HfCo6Zn5Ga (P-6m2)

The starting structure is that of ZrMn6GaSn5 (P-6m2), with Mn replaced by Co, Sn replaced by Zn, and Zr replaced by Hf.

VASP relaxed the atoms and the lattice in PBE, with PBE PAW potentials (Co, Zn, Ga_d, Hf_pv), a 520 eV cutoff, Gaussian smearing of 0.1 eV and 6×6×3 k-points along the computed cell's own vectors. The spins are collinear and spin–orbit coupling is left out, so no moment has an orbital part. An atom's moment is the part within a sphere round it, so the atoms' moments needn't add up to the cell's. In a test, such moments on V to Ni lay typically 0.2 to 0.4 μB from measured ordered moments. In a test, a search of spin orders like the one below ended with antiparallel spins for three in four known antiferromagnets, and with parallel ones for seven in eight ferromagnets.

Computing times, on virtual CPUs of a shared Intel Xeon server
Method | k-points | Work | Runs | Total CPU time
PBE (VASP) | 6×6×3 | 1 cell of 13 atoms, relaxed | 7 | 4.8 h
A total includes any relaxation, mostly from another method's geometry, and further runs for band edges, spin states, other properties or references, whose cells and meshes can differ.

The PBE formation energy is against the pure elements, each relaxed by the same method, and has no fitted corrections. In a test on known compounds, such values lay typically 0.05 eV per atom from measured enthalpies, and over 0.18 in one case of ten. It doesn't show whether the crystal is stable against other compounds.

The crystal is hexagonal (P-6m2). Its 13-atom cell in JSON:
{"lattice_angstrom": [[4.9095, 0.0, 0.0], [-2.4547, 4.2517, 0.0], [0.0, 0.0, 8.3483]], "species": ["Co", "Co", "Co", "Co", "Co", "Co", "Zn", "Zn", "Zn", "Zn", "Zn", "Ga", "Hf"], "fractional": [[0.0002, 0.5001, 0.7408], [0.4999, 0.5001, 0.7408], [0.4999, 0.9998, 0.7408], [0.0002, 0.5001, 0.2592], [0.4999, 0.5001, 0.2592], [0.4999, 0.9998, 0.2592], [0.0, 0.0, 0.8372], [0.0, 0.0, 0.1628], [0.3333, 0.6667, 0.0], [0.6667, 0.3333, 0.0], [0.3333, 0.6667, 0.5], [0.6667, 0.3333, 0.5], [0.0, 0.0, 0.5]]}

Spin moments in μB, in the same order of atoms:
PBE: 1.24 1.24 1.24 −1.23 −1.24 −1.24 −0.03 0.03 0.00 0.00 0.00 0.00 0.00

Net spin moment of the 13-atom cell: PBE gives 0.00 μB
Formation energy: PBE gives −0.086 eV/atom
Volume: PBE gives 13.40 Å³ per atom

In PBE the state given has antiparallel spins that cancel, and no gap or one of under 0.1 eV. Its spins started with sizes of 2.5 μB on Co. The crystal was first relaxed from a start with parallel spins, and two other patterns of signs were then tried at that geometry. The lower lay 1 meV per atom of Co below the first state, so it was relaxed in its turn and is the one given. The first had parallel spins, with a net moment of 6.89 μB for this cell. So small a difference leaves the true order open. The relaxation kept the symmetry of the atoms and their starting spins. Any distortions of under 0.02 Å were then averaged out.